Relaxed structures: Pt5NiGe3Si

In Pt5NiGe3Si, one Ge atom in 9 (7-fold site) was replaced by As, Sn or Sb. All runs used one cell of 30 atoms, in which the atoms and the lattice relaxed.

Pt5NiGe3Si (Amm2), relaxed in r2SCAN:
{"group": "Amm2", "cell": {"a": 7.367, "b": 3.486, "c": 12.019}, "sites": [["Ge", "2a", 0, 0, 0.7546], ["Ge", "4c", 0.2669, 0, 0.5022], ["Ni", "2b", 0.5, 0, 0.0332], ["Pt", "2a", 0, 0, 0.966], ["Pt", "4c", 0.2031, 0, 0.1589], ["Pt", "4c", 0.3156, 0, 0.8403], ["Si", "2b", 0.5, 0, 0.2435]]}

As substituting for Ge (7-fold site) in Pt5NiGe3Si (Amm2), 1 in 9, relaxed in PBEsol:
{"group": "Amm2", "cell": {"a": 7.354, "b": 10.436, "c": 11.943}, "sites": [["As", "2a", 0, 0, 0.2454], ["Ge", "4c", 0.2672, 0, 0.4985], ["Ge", "4d", 0, 0.1651, 0.745], ["Ge", "8f", 0.2676, 0.1673, 0.9981], ["Ni", "2b", 0.5, 0, 0.9666], ["Ni", "4e", 0.5, 0.1661, 0.4659], ["Pt", "2a", 0, 0, 0.0342], ["Pt", "4c", 0.2022, 0, 0.8415], ["Pt", "4c", 0.3166, 0, 0.16], ["Pt", "4d", 0, 0.168, 0.5333], ["Pt", "8f", 0.2028, 0.1676, 0.3405], ["Pt", "8f", 0.3156, 0.1658, 0.66], ["Si", "2b", 0.5, 0, 0.758], ["Si", "4e", 0.5, 0.1677, 0.2568]]}

Sn substituting for Ge (7-fold site) in Pt5NiGe3Si (Amm2), 1 in 9, relaxed in PBEsol:
{"group": "Amm2", "cell": {"a": 7.43, "b": 10.366, "c": 12.032}, "sites": [["Ge", "4c", 0.2723, 0, 0.4915], ["Ge", "4d", 0, 0.1637, 0.7423], ["Ge", "8f", 0.2648, 0.165, 0.0026], ["Ni", "2b", 0.5, 0, 0.9642], ["Ni", "4e", 0.5, 0.1695, 0.4682], ["Pt", "2a", 0, 0, 0.0311], ["Pt", "4c", 0.2024, 0, 0.8409], ["Pt", "4c", 0.3193, 0, 0.1592], ["Pt", "4d", 0, 0.1617, 0.5322], ["Pt", "8f", 0.211, 0.1795, 0.3427], ["Pt", "8f", 0.3162, 0.1619, 0.6579], ["Si", "2b", 0.5, 0, 0.7597], ["Si", "4e", 0.5, 0.1703, 0.255], ["Sn", "2a", 0, 0, 0.2537]]}

Sb substituting for Ge (7-fold site) in Pt5NiGe3Si (Amm2), 1 in 9, relaxed in PBEsol:
{"group": "Amm2", "cell": {"a": 7.399, "b": 10.434, "c": 12.042}, "sites": [["Ge", "4c", 0.2716, 0, 0.4945], ["Ge", "4d", 0, 0.1628, 0.7427], ["Ge", "8f", 0.2655, 0.1658, 0.001], ["Ni", "2b", 0.5, 0, 0.9648], ["Ni", "4e", 0.5, 0.1688, 0.4687], ["Pt", "2a", 0, 0, 0.0306], ["Pt", "4c", 0.2026, 0, 0.8408], ["Pt", "4c", 0.3196, 0, 0.1583], ["Pt", "4d", 0, 0.1646, 0.5325], ["Pt", "8f", 0.2097, 0.1772, 0.3425], ["Pt", "8f", 0.3161, 0.1629, 0.6586], ["Sb", "2a", 0, 0, 0.2516], ["Si", "2b", 0.5, 0, 0.759], ["Si", "4e", 0.5, 0.1701, 0.255]]}

Sb substituting for Ge (7-fold site) in Pt5NiGe3Si (Amm2), 1 in 9, relaxed in r2SCAN:
{"group": "Amm2", "cell": {"a": 7.399, "b": 10.487, "c": 12.149}, "sites": [["Ge", "4c", 0.2696, 0, 0.4954], ["Ge", "4d", 0, 0.1635, 0.7433], ["Ge", "8f", 0.2645, 0.166, 0.9997], ["Ni", "2b", 0.5, 0, 0.9656], ["Ni", "4e", 0.5, 0.168, 0.4712], ["Pt", "2a", 0, 0, 0.0301], ["Pt", "4c", 0.2036, 0, 0.8407], ["Pt", "4c", 0.3196, 0, 0.157], ["Pt", "4d", 0, 0.1661, 0.5332], ["Pt", "8f", 0.2114, 0.1758, 0.343], ["Pt", "8f", 0.316, 0.1635, 0.6589], ["Sb", "2a", 0, 0, 0.2507], ["Si", "2b", 0.5, 0, 0.7575], ["Si", "4e", 0.5, 0.1696, 0.2539]]}
